Relaxed structures: AgO

Biaxial strain was applied to AgO in the (001) plane. Positive strain is tensile. The atoms and the rest of the lattice relaxed, so that the only stress is the imposed one.

AgO (P42/mmc), -0.75% biaxial strain in the (001) plane, relaxed in PBEsol (VASP):
{"group": "P4_2/mmc", "cell": {"a": 3.202, "c": 5.521}, "sites": [["Ag", "2c", 0, 0.5, 0], ["O", "2e", 0, 0, 0.25]]}

AgO (P42/mmc), -0.75% biaxial strain in the (001) plane, relaxed in r2SCAN (VASP):
{"group": "P4_2/mmc", "cell": {"a": 3.211, "c": 5.591}, "sites": [["Ag", "2c", 0, 0.5, 0], ["O", "2e", 0, 0, 0.25]]}

AgO (P42/mmc), -0.75% biaxial strain in the (001) plane, relaxed in LDA (SIESTA):
{"group": "P4_2/mmc", "cell": {"a": 3.161, "c": 5.495}, "sites": [["Ag", "2c", 0, 0.5, 0], ["O", "2e", 0, 0, 0.25]]}

AgO (P42/mmc), +0.75% biaxial strain in the (001) plane, relaxed in PBEsol (VASP):
{"group": "P4_2/mmc", "cell": {"a": 3.251, "c": 5.435}, "sites": [["Ag", "2c", 0, 0.5, 0], ["O", "2e", 0, 0, 0.25]]}

AgO (P42/mmc), +0.75% biaxial strain in the (001) plane, relaxed in r2SCAN (VASP):
{"group": "P4_2/mmc", "cell": {"a": 3.259, "c": 5.506}, "sites": [["Ag", "2c", 0, 0.5, 0], ["O", "2e", 0, 0, 0.25]]}

AgO (P42/mmc), +0.75% biaxial strain in the (001) plane, relaxed in LDA (SIESTA):
{"group": "P4_2/mmc", "cell": {"a": 3.209, "c": 5.405}, "sites": [["Ag", "2c", 0, 0.5, 0], ["O", "2e", 0, 0, 0.25]]}

AgO (P42/mmc), +1.5% biaxial strain in the (001) plane, relaxed in PBEsol (VASP):
{"group": "P4_2/mmc", "cell": {"a": 3.275, "c": 5.394}, "sites": [["Ag", "2c", 0, 0.5, 0], ["O", "2e", 0, 0, 0.25]]}

AgO (P42/mmc), +1.5% biaxial strain in the (001) plane, relaxed in PBE (ABINIT):
{"group": "P4_2/mmc", "cell": {"a": 3.345, "c": 5.488}, "sites": [["Ag", "2c", 0, 0.5, 0], ["O", "2e", 0, 0, 0.25]]}

AgO (P42/mmc), +1.5% biaxial strain in the (001) plane, relaxed in r2SCAN (VASP):
{"group": "P4_2/mmc", "cell": {"a": 3.284, "c": 5.466}, "sites": [["Ag", "2c", 0, 0.5, 0], ["O", "2e", 0, 0, 0.25]]}

AgO (P42/mmc), +1.5% biaxial strain in the (001) plane, relaxed in LDA (SIESTA):
{"group": "P4_2/mmc", "cell": {"a": 3.232, "c": 5.363}, "sites": [["Ag", "2c", 0, 0.5, 0], ["O", "2e", 0, 0, 0.25]]}

AgO (P42/mmc), +1.5% biaxial strain in the (001) plane, other dimensions held, relaxed in PBEsol (VASP):
{"group": "P4_2/mmc", "cell": {"a": 3.275, "c": 5.477}, "sites": [["Ag", "2c", 0, 0.5, 0], ["O", "2e", 0, 0, 0.25]]}

AgO (P42/mmc), +1.5% biaxial strain in the (001) plane, other dimensions held, relaxed in r2SCAN (VASP):
{"group": "P4_2/mmc", "cell": {"a": 3.284, "c": 5.548}, "sites": [["Ag", "2c", 0, 0.5, 0], ["O", "2e", 0, 0, 0.25]]}

AgO (P42/mmc), +1.5% biaxial strain in the (001) plane, other dimensions held, relaxed in LDA (SIESTA):
{"group": "P4_2/mmc", "cell": {"a": 3.232, "c": 5.45}, "sites": [["Ag", "2c", 0, 0.5, 0], ["O", "2e", 0, 0, 0.25]]}
